Relaxed structures: Cu6InO8

In Cu6InO8, every Cu atom was replaced by Co, Ni, Zn or Au. Each began in the structure of Cu6InO8, and the atoms and the lattice relaxed within its symmetry.

Cu6InO8 (Fm-3m), relaxed in r2SCAN (VASP):
{"group": "Fm-3m", "cell": {"a": 9.151}, "sites": [["Cu", "24d", 0, 0.25, 0.25], ["In", "4a", 0, 0, 0], ["O", "32f", 0.1429, 0.1429, 0.1429]]}

Cu6InO8 (Fm-3m), relaxed in PBEsol (VASP):
{"group": "Fm-3m", "cell": {"a": 9.132}, "sites": [["Cu", "24d", 0, 0.25, 0.25], ["In", "4a", 0, 0, 0], ["O", "32f", 0.1429, 0.1429, 0.1429]]}

Cu6InO8 (Fm-3m), relaxed in vdW-DF3-opt1 (Quantum ESPRESSO):
{"group": "Fm-3m", "cell": {"a": 9.136}, "sites": [["Cu", "24d", 0, 0.25, 0.25], ["In", "4a", 0, 0, 0], ["O", "32f", 0.1428, 0.1428, 0.1428]]}

Co6InO8 (Fm-3m), spin-polarized, relaxed in PBEsol (VASP):
{"group": "Fm-3m", "cell": {"a": 8.897}, "sites": [["Co", "24d", 0, 0.25, 0.25], ["In", "4a", 0, 0, 0], ["O", "32f", 0.1445, 0.1445, 0.1445]]}

Ni6InO8 (Fm-3m), spin-polarized, relaxed in PBEsol (VASP):
{"group": "Fm-3m", "cell": {"a": 8.898}, "sites": [["In", "4a", 0, 0, 0], ["Ni", "24d", 0, 0.25, 0.25], ["O", "32f", 0.1437, 0.1437, 0.1437]]}

Zn6InO8 (Fm-3m), relaxed in PBEsol (VASP):
{"group": "Fm-3m", "cell": {"a": 9.43}, "sites": [["In", "4a", 0, 0, 0], ["O", "32f", 0.1405, 0.1405, 0.1405], ["Zn", "24d", 0, 0.25, 0.25]]}

Au6InO8 (Fm-3m), relaxed in PBEsol (VASP) (doubtful: two programs disagree under PBEsol):
{"group": "Fm-3m", "cell": {"a": 9.929}, "sites": [["Au", "24d", 0, 0.25, 0.25], ["In", "4a", 0, 0, 0], ["O", "32f", 0.1372, 0.1372, 0.1372]]}

Au6InO8 (Fm-3m), relaxed in vdW-DF3-opt1 (Quantum ESPRESSO):
{"group": "Fm-3m", "cell": {"a": 9.972}, "sites": [["Au", "24d", 0, 0.25, 0.25], ["In", "4a", 0, 0, 0], ["O", "32f", 0.1366, 0.1366, 0.1366]]}

Zn6InO8 (Fm-3m), held on the lattice of Cu6InO8, relaxed in r2SCAN (VASP):
{"group": "Fm-3m", "cell": {"a": 9.151}, "sites": [["In", "4a", 0, 0, 0], ["O", "32f", 0.141, 0.141, 0.141], ["Zn", "24d", 0, 0.25, 0.25]]}

Zn6InO8 (Fm-3m), held on the lattice of Cu6InO8, relaxed in PBEsol (VASP):
{"group": "Fm-3m", "cell": {"a": 9.132}, "sites": [["In", "4a", 0, 0, 0], ["O", "32f", 0.1408, 0.1408, 0.1408], ["Zn", "24d", 0, 0.25, 0.25]]}
